Relaxed structures: Y3Cu4Si2

Films of Y3Cu4Si2 with (001) faces were cut to different thicknesses. Each has the bulk's composition, and bare surfaces. Indices refer to the conventional cell of the ordered crystal (C2/m). The in-plane lattice was held at the bulk's, and all atoms relaxed.

Y3Cu4Si2 (C2/m), relaxed in PBEsol:
{"group": "C2/m", "cell": {"a": 10.241, "b": 4.107, "c": 8.089, "beta": 108.67}, "sites": [["Cu", "4i", 0.0594, 0, 0.3886], ["Cu", "4i", 0.2176, 0.5, 0.0585], ["Si", "4i", 0.1109, 0.5, 0.2796], ["Y", "2a", 0, 0, 0], ["Y", "4i", 0.1642, 0.5, 0.6672]]}

The (001) surface of Y3Cu4Si2 (C2/m), 7.7 Å film, relaxed in r2SCAN:
9
Lattice="5.5819 0.0165 0 -1.535 3.8281 0 0 0 18.955" pbc="T T F"
Cu 1.854 2.965 6.713
Y 4.607 1.848 7.018
Si 1.82 0.73 7.161
Cu 0.341 0.137 8.935
Y 1.614 2.869 9.477
Cu 4.421 1.773 10.02
Si 2.942 1.18 11.794
Y 0.155 0.062 11.936
Cu 1.374 2.773 12.242

The (001) surface of Y3Cu4Si2 (C2/m), 7.7 Å film, relaxed in PBEsol:
9
Lattice="5.517 -0.0002 0 -1.5286 3.812 0 0 0 18.955" pbc="T T F"
Cu 1.886 2.969 6.734
Y 4.592 1.841 7.035
Si 1.835 0.736 7.199
Cu 0.347 0.139 8.951
Y 1.586 2.849 9.477
Cu 4.354 1.746 10.004
Si 2.866 1.149 11.756
Y 0.109 0.044 11.92
Cu 1.287 2.729 12.22

The (001) surface of Y3Cu4Si2 (C2/m), 15.3 Å film, relaxed in r2SCAN:
18
Lattice="5.5819 0.0165 0 -1.535 3.8281 0 0 0 26.6187" pbc="T T F"
Y -0.276 2.111 6.893
Cu 2.637 3.279 7.235
Si 2.472 0.991 7.539
Cu 0.506 0.203 8.839
Cu 4.296 1.723 9.654
Y 1.604 2.865 9.808
Y 0.287 0.115 11.844
Si 3.131 1.256 11.825
Cu 1.605 2.865 12.798
Cu 4.771 1.913 13.821
Y 2.042 0.819 14.775
Si 3.244 3.523 14.794
Y 4.771 1.913 16.81
Cu 2.079 3.056 16.965
Cu 1.822 0.731 17.78
Si 3.904 3.787 19.08
Cu 3.739 1.499 19.384
Y 1.07 2.651 19.726

The (001) surface of Y3Cu4Si2 (C2/m), 15.3 Å film, relaxed in PBEsol:
18
Lattice="5.517 -0.0002 0 -1.5286 3.812 0 0 0 26.6187" pbc="T T F"
Y -0.247 2.113 6.96
Cu 2.629 3.267 7.318
Si 2.469 0.99 7.648
Cu 0.511 0.205 8.894
Cu 4.207 1.687 9.66
Y 1.557 2.837 9.876
Y 0.291 0.117 11.847
Si 3.106 1.245 11.862
Cu 1.565 2.84 12.821
Cu 4.722 1.893 13.798
Y 2.008 0.805 14.772
Si 3.182 3.488 14.757
Y 4.73 1.897 16.743
Cu 2.08 3.047 16.959
Cu 1.788 0.717 17.724
Si 3.818 3.744 18.971
Cu 3.658 1.467 19.3
Y 1.017 2.62 19.658

The (001) surface of Y3Cu4Si2 (C2/m), 23.0 Å film, relaxed in r2SCAN:
27
Lattice="5.5819 0.0165 0 -1.535 3.8281 0 0 0 34.2825" pbc="T T F"
Y -0.124 2.172 6.916
Cu 2.792 3.341 7.254
Si 2.627 1.053 7.574
Cu 0.648 0.26 8.867
Cu 4.44 1.78 9.688
Y 1.742 2.92 9.827
Y 0.418 0.167 11.88
Si 3.271 1.311 11.856
Cu 1.715 2.91 12.772
Cu -0.624 1.972 13.902
Y 2.195 0.88 14.742
Si 3.472 3.614 14.868
Cu 2.036 3.038 16.671
Y 4.762 1.91 17.141
Cu 1.907 0.765 17.612
Si 0.47 0.189 19.414
Y 1.747 2.922 19.54
Cu 4.566 1.831 20.381
Cu 2.227 0.893 21.511
Si 0.672 2.491 22.427
Y 3.525 3.635 22.402
Y 2.201 0.882 24.456
Cu -0.498 2.022 24.595
Cu 3.294 3.543 25.416
Si 1.316 2.749 26.709
Cu 1.15 0.461 27.028
Y 4.066 1.631 27.366

The (001) surface of Y3Cu4Si2 (C2/m), 23.0 Å film, relaxed in PBEsol:
27
Lattice="5.517 -0.0002 0 -1.5286 3.812 0 0 0 34.2825" pbc="T T F"
Y -0.078 2.181 7.039
Cu 2.8 3.335 7.386
Si 2.641 1.059 7.733
Cu 0.675 0.271 8.973
Cu 4.381 1.757 9.752
Y 1.724 2.904 9.946
Y 0.451 0.181 11.926
Si 3.273 1.312 11.944
Cu 1.715 2.9 12.855
Cu -0.606 1.97 13.921
Y 2.159 0.866 14.784
Si 3.412 3.581 14.864
Cu 2.004 3.016 16.673
Y 4.701 1.885 17.141
Cu 1.881 0.754 17.61
Si 0.473 0.19 19.418
Y 1.726 2.904 19.498
Cu 4.491 1.801 20.361
Cu 2.17 0.87 21.428
Si 0.612 2.458 22.338
Y 3.434 3.59 22.356
Y 2.161 0.867 24.337
Cu -0.496 2.014 24.53
Cu 3.21 3.5 25.309
Si 1.244 2.711 26.55
Cu 1.085 0.435 26.896
Y 3.963 1.589 27.244
